Relaxed structures: USb

In USb, one Sb atom in 16 was replaced by P, As or Bi. All runs used one cell of 32 atoms, in which the atoms and the lattice relaxed.

USb (Pm-3m), spin-polarized, relaxed in LDA:
{"group": "Pm-3m", "cell": {"a": 3.629}, "sites": [["Sb", "1b", 0.5, 0.5, 0.5], ["U", "1a", 0, 0, 0]]}

P substituting for Sb in USb (Pm-3m), 1 in 16, spin-polarized, relaxed in PBEsol:
{"group": "Fm-3m", "cell": {"a": 14.591}, "sites": [["P", "4b", 0, 0, 0.5], ["Sb", "4a", 0, 0, 0], ["Sb", "8c", 0.25, 0.25, 0.25], ["Sb", "24d", 0, 0.25, 0.25], ["Sb", "24e", 0, 0, 0.247], ["U", "32f", 0.1194, 0.1194, 0.3806], ["U", "32f", 0.1268, 0.1268, 0.1268]]}

P substituting for Sb in USb (Pm-3m), 1 in 16, spin-polarized, relaxed in LDA:
{"group": "Fm-3m", "cell": {"a": 14.439}, "sites": [["P", "4b", 0, 0, 0.5], ["Sb", "4a", 0, 0, 0], ["Sb", "8c", 0.25, 0.25, 0.25], ["Sb", "24d", 0, 0.25, 0.25], ["Sb", "24e", 0, 0, 0.2459], ["U", "32f", 0.1184, 0.1184, 0.3816], ["U", "32f", 0.1274, 0.1274, 0.1274]]}

P substituting for Sb in USb (Pm-3m), 1 in 16, spin-polarized, relaxed in r2SCAN:
{"group": "Fm-3m", "cell": {"a": 14.966}, "sites": [["P", "4b", 0, 0, 0.5], ["Sb", "4a", 0, 0, 0], ["Sb", "8c", 0.25, 0.25, 0.25], ["Sb", "24d", 0, 0.25, 0.25], ["Sb", "24e", 0, 0, 0.2488], ["U", "32f", 0.1213, 0.1213, 0.3787], ["U", "32f", 0.1259, 0.1259, 0.1259]]}

As substituting for Sb in USb (Pm-3m), 1 in 16, spin-polarized, relaxed in PBEsol:
{"group": "Fm-3m", "cell": {"a": 14.613}, "sites": [["As", "4b", 0, 0, 0.5], ["Sb", "4a", 0, 0, 0], ["Sb", "8c", 0.25, 0.25, 0.25], ["Sb", "24d", 0, 0.25, 0.25], ["Sb", "24e", 0, 0, 0.2481], ["U", "32f", 0.1215, 0.1215, 0.3785], ["U", "32f", 0.1262, 0.1262, 0.1262]]}

As substituting for Sb in USb (Pm-3m), 1 in 16, spin-polarized, relaxed in LDA:
{"group": "Fm-3m", "cell": {"a": 14.464}, "sites": [["As", "4b", 0, 0, 0.5], ["Sb", "4a", 0, 0, 0], ["Sb", "8c", 0.25, 0.25, 0.25], ["Sb", "24d", 0, 0.25, 0.25], ["Sb", "24e", 0, 0, 0.2475], ["U", "32f", 0.1209, 0.1209, 0.3791], ["U", "32f", 0.1265, 0.1265, 0.1265]]}

As substituting for Sb in USb (Pm-3m), 1 in 16, spin-polarized, relaxed in r2SCAN:
{"group": "Fm-3m", "cell": {"a": 14.986}, "sites": [["As", "4b", 0, 0, 0.5], ["Sb", "4a", 0, 0, 0], ["Sb", "8c", 0.25, 0.25, 0.25], ["Sb", "24d", 0, 0.25, 0.25], ["Sb", "24e", 0, 0, 0.2492], ["U", "32f", 0.1225, 0.1225, 0.3775], ["U", "32f", 0.1256, 0.1256, 0.1256]]}

Bi substituting for Sb in USb (Pm-3m), 1 in 16, spin-polarized, relaxed in PBEsol:
{"group": "Fm-3m", "cell": {"a": 14.687}, "sites": [["Bi", "4b", 0, 0, 0.5], ["Sb", "4a", 0, 0, 0], ["Sb", "8c", 0.25, 0.25, 0.25], ["Sb", "24d", 0, 0.25, 0.25], ["Sb", "24e", 0, 0, 0.2508], ["U", "32f", 0.1245, 0.1245, 0.1245], ["U", "32f", 0.1265, 0.1265, 0.3735]]}

Bi substituting for Sb in USb (Pm-3m), 1 in 16, spin-polarized, relaxed in LDA:
{"group": "Fm-3m", "cell": {"a": 14.539}, "sites": [["Bi", "4b", 0, 0, 0.5], ["Sb", "4a", 0, 0, 0], ["Sb", "8c", 0.25, 0.25, 0.25], ["Sb", "24d", 0, 0.25, 0.25], ["Sb", "24e", 0, 0, 0.251], ["U", "32f", 0.1244, 0.1244, 0.1244], ["U", "32f", 0.1266, 0.1266, 0.3734]]}

Bi substituting for Sb in USb (Pm-3m), 1 in 16, spin-polarized, relaxed in r2SCAN:
{"group": "Fm-3m", "cell": {"a": 15.059}, "sites": [["Bi", "4b", 0, 0, 0.5], ["Sb", "4a", 0, 0, 0], ["Sb", "8c", 0.25, 0.25, 0.25], ["Sb", "24d", 0, 0.25, 0.25], ["Sb", "24e", 0, 0, 0.2505], ["U", "32f", 0.1246, 0.1246, 0.1246], ["U", "32f", 0.1263, 0.1263, 0.3737]]}
